Relaxed structures: MoReTe4

In MoReTe4, every Re atom was replaced by Ti, W or Pt. Each began in the structure of MoReTe4, and the atoms and the lattice relaxed within its symmetry.

MoTiTe4 (P-6m2), relaxed in r2SCAN+rVV10 (VASP):
{"group": "P-6m2", "cell": {"a": 3.645, "c": 13.989}, "sites": [["Mo", "1b", 0, 0, 0.5], ["Te", "2g", 0, 0, 0.1282], ["Te", "2h", "1/3", "2/3", 0.3742], ["Ti", "1c", "1/3", "2/3", 0]]}

MoPtTe4 (P-6m2), relaxed in r2SCAN+rVV10 (VASP):
{"group": "P-6m2", "cell": {"a": 3.666, "c": 13.425}, "sites": [["Mo", "1b", 0, 0, 0.5], ["Pt", "1c", "1/3", "2/3", 0], ["Te", "2g", 0, 0, 0.1242], ["Te", "2h", "1/3", "2/3", 0.3693]]}

MoPtTe4 (P-6m2), relaxed in rev-vdW-DF2 (VASP):
{"group": "P-6m2", "cell": {"a": 3.629, "c": 13.426}, "sites": [["Mo", "1b", 0, 0, 0.5], ["Pt", "1c", "1/3", "2/3", 0], ["Te", "2g", 0, 0, 0.1293], ["Te", "2h", "1/3", "2/3", 0.3674]]}
